Relaxed structures: Cd3Hg2S3Se2

Biaxial strain was applied to Cd3Hg2S3Se2 in the (0001) plane. Positive strain is tensile. Indices refer to the conventional cell of the ordered crystal (R3m). The atoms and the rest of the lattice relaxed, so that the only stress is the imposed one.

Cd3Hg2S3Se2 (R3m), relaxed in PBEsol+D3 (SIESTA):
{"group": "R3m", "cell": {"a": 4.156, "c": 50.631}, "sites": [["Cd", "3a", 0, 0, 0.2025], ["Cd", "3a", 0, 0, 0.5999], ["Cd", "3a", 0, 0, 0.799], ["Hg", "3a", 0, 0, 0.402], ["Hg", "3a", 0, 0, 0.9972], ["S", "3a", 0, 0, 0.5505], ["S", "3a", 0, 0, 0.7499], ["S", "3a", 0, 0, 0.9478], ["Se", "3a", 0, 0, 0.151], ["Se", "3a", 0, 0, 0.3501]]}

Cd3Hg2S3Se2 (R3m), -0.5% biaxial strain in the (0001) plane, relaxed in PBE (our DFT code):
{"group": "R3m", "cell": {"a": 4.263, "c": 52.711}, "sites": [["Cd", "3a", 0, 0, 0.2021], ["Cd", "3a", 0, 0, 0.5995], ["Cd", "3a", 0, 0, 0.7993], ["Hg", "3a", 0, 0, 0.4013], ["Hg", "3a", 0, 0, 0.997], ["S", "3a", 0, 0, 0.5507], ["S", "3a", 0, 0, 0.7507], ["S", "3a", 0, 0, 0.948], ["Se", "3a", 0, 0, 0.1513], ["Se", "3a", 0, 0, 0.3501]]}

Cd3Hg2S3Se2 (R3m), -0.5% biaxial strain in the (0001) plane, relaxed in r2SCAN (our DFT code):
{"group": "R3m", "cell": {"a": 4.221, "c": 52.207}, "sites": [["Cd", "3a", 0, 0, 0.2008], ["Cd", "3a", 0, 0, 0.4004], ["Cd", "3a", 0, 0, 0.7979], ["Hg", "3a", 0, 0, 0.0029], ["Hg", "3a", 0, 0, 0.5988], ["S", "3a", 0, 0, 0.0519], ["S", "3a", 0, 0, 0.2494], ["S", "3a", 0, 0, 0.4492], ["Se", "3a", 0, 0, 0.6499], ["Se", "3a", 0, 0, 0.8487]]}

Cd3Hg2S3Se2 (R3m), -0.5% biaxial strain in the (0001) plane, relaxed in PBEsol+D3 (SIESTA):
{"group": "R3m", "cell": {"a": 4.135, "c": 50.914}, "sites": [["Cd", "3a", 0, 0, 0.2023], ["Cd", "3a", 0, 0, 0.5998], ["Cd", "3a", 0, 0, 0.7989], ["Hg", "3a", 0, 0, 0.4017], ["Hg", "3a", 0, 0, 0.997], ["S", "3a", 0, 0, 0.5507], ["S", "3a", 0, 0, 0.7501], ["S", "3a", 0, 0, 0.948], ["Se", "3a", 0, 0, 0.1512], ["Se", "3a", 0, 0, 0.3503]]}

Cd3Hg2S3Se2 (R3m), -1% biaxial strain in the (0001) plane, relaxed in PBE (our DFT code):
{"group": "R3m", "cell": {"a": 4.242, "c": 52.931}, "sites": [["Cd", "3a", 0, 0, 0.202], ["Cd", "3a", 0, 0, 0.5994], ["Cd", "3a", 0, 0, 0.7992], ["Hg", "3a", 0, 0, 0.4011], ["Hg", "3a", 0, 0, 0.9969], ["S", "3a", 0, 0, 0.5509], ["S", "3a", 0, 0, 0.7508], ["S", "3a", 0, 0, 0.9482], ["Se", "3a", 0, 0, 0.1514], ["Se", "3a", 0, 0, 0.3502]]}

Cd3Hg2S3Se2 (R3m), -1% biaxial strain in the (0001) plane, relaxed in r2SCAN (our DFT code):
{"group": "R3m", "cell": {"a": 4.2, "c": 52.448}, "sites": [["Cd", "3a", 0, 0, 0.2019], ["Cd", "3a", 0, 0, 0.5995], ["Cd", "3a", 0, 0, 0.7991], ["Hg", "3a", 0, 0, 0.401], ["Hg", "3a", 0, 0, 0.9969], ["S", "3a", 0, 0, 0.5509], ["S", "3a", 0, 0, 0.7507], ["S", "3a", 0, 0, 0.9482], ["Se", "3a", 0, 0, 0.1514], ["Se", "3a", 0, 0, 0.3503]]}

Cd3Hg2S3Se2 (R3m), -1% biaxial strain in the (0001) plane, relaxed in PBEsol+D3 (SIESTA):
{"group": "R3m", "cell": {"a": 4.114, "c": 51.188}, "sites": [["Cd", "3a", 0, 0, 0.2022], ["Cd", "3a", 0, 0, 0.5996], ["Cd", "3a", 0, 0, 0.7987], ["Hg", "3a", 0, 0, 0.4015], ["Hg", "3a", 0, 0, 0.9969], ["S", "3a", 0, 0, 0.5509], ["S", "3a", 0, 0, 0.7503], ["S", "3a", 0, 0, 0.9482], ["Se", "3a", 0, 0, 0.1514], ["Se", "3a", 0, 0, 0.3504]]}

Cd3Hg2S3Se2 (R3m), -1.5% biaxial strain in the (0001) plane, relaxed in PBE (our DFT code):
{"group": "R3m", "cell": {"a": 4.221, "c": 53.153}, "sites": [["Cd", "3a", 0, 0, 0.2018], ["Cd", "3a", 0, 0, 0.5993], ["Cd", "3a", 0, 0, 0.7991], ["Hg", "3a", 0, 0, 0.401], ["Hg", "3a", 0, 0, 0.9967], ["S", "3a", 0, 0, 0.551], ["S", "3a", 0, 0, 0.7509], ["S", "3a", 0, 0, 0.9483], ["Se", "3a", 0, 0, 0.1515], ["Se", "3a", 0, 0, 0.3503]]}

Cd3Hg2S3Se2 (R3m), -1.5% biaxial strain in the (0001) plane, relaxed in r2SCAN (our DFT code):
{"group": "R3m", "cell": {"a": 4.178, "c": 52.691}, "sites": [["Cd", "3a", 0, 0, 0.201], ["Cd", "3a", 0, 0, 0.4006], ["Cd", "3a", 0, 0, 0.7982], ["Hg", "3a", 0, 0, 0.0033], ["Hg", "3a", 0, 0, 0.5992], ["S", "3a", 0, 0, 0.0516], ["S", "3a", 0, 0, 0.2491], ["S", "3a", 0, 0, 0.4489], ["Se", "3a", 0, 0, 0.6496], ["Se", "3a", 0, 0, 0.8484]]}

Cd3Hg2S3Se2 (R3m), -1.5% biaxial strain in the (0001) plane, relaxed in PBEsol+D3 (SIESTA):
{"group": "R3m", "cell": {"a": 4.093, "c": 51.469}, "sites": [["Cd", "3a", 0, 0, 0.202], ["Cd", "3a", 0, 0, 0.5994], ["Cd", "3a", 0, 0, 0.7985], ["Hg", "3a", 0, 0, 0.4013], ["Hg", "3a", 0, 0, 0.9967], ["S", "3a", 0, 0, 0.5511], ["S", "3a", 0, 0, 0.7504], ["S", "3a", 0, 0, 0.9484], ["Se", "3a", 0, 0, 0.1516], ["Se", "3a", 0, 0, 0.3506]]}

Cd3Hg2S3Se2 (R3m), -1.5% biaxial strain in the (0001) plane, other dimensions held, relaxed in PBE (our DFT code):
{"group": "R3m", "cell": {"a": 4.221, "c": 52.494}, "sites": [["Cd", "3a", 0, 0, 0.202], ["Cd", "3a", 0, 0, 0.5994], ["Cd", "3a", 0, 0, 0.7992], ["Hg", "3a", 0, 0, 0.4012], ["Hg", "3a", 0, 0, 0.9969], ["S", "3a", 0, 0, 0.5508], ["S", "3a", 0, 0, 0.7508], ["S", "3a", 0, 0, 0.9481], ["Se", "3a", 0, 0, 0.1514], ["Se", "3a", 0, 0, 0.3502]]}

Cd3Hg2S3Se2 (R3m), -1.5% biaxial strain in the (0001) plane, other dimensions held, relaxed in r2SCAN (our DFT code):
{"group": "R3m", "cell": {"a": 4.178, "c": 51.973}, "sites": [["Cd", "3a", 0, 0, 0.2009], ["Cd", "3a", 0, 0, 0.4004], ["Cd", "3a", 0, 0, 0.798], ["Hg", "3a", 0, 0, 0.0031], ["Hg", "3a", 0, 0, 0.5989], ["S", "3a", 0, 0, 0.0519], ["S", "3a", 0, 0, 0.2493], ["S", "3a", 0, 0, 0.4491], ["Se", "3a", 0, 0, 0.6498], ["Se", "3a", 0, 0, 0.8486]]}

Cd3Hg2S3Se2 (R3m), -1.5% biaxial strain in the (0001) plane, other dimensions held, relaxed in PBEsol+D3 (SIESTA):
{"group": "R3m", "cell": {"a": 4.093, "c": 50.632}, "sites": [["Cd", "3a", 0, 0, 0.2023], ["Cd", "3a", 0, 0, 0.5996], ["Cd", "3a", 0, 0, 0.7988], ["Hg", "3a", 0, 0, 0.4017], ["Hg", "3a", 0, 0, 0.9968], ["S", "3a", 0, 0, 0.5507], ["S", "3a", 0, 0, 0.7502], ["S", "3a", 0, 0, 0.9479], ["Se", "3a", 0, 0, 0.1514], ["Se", "3a", 0, 0, 0.3504]]}
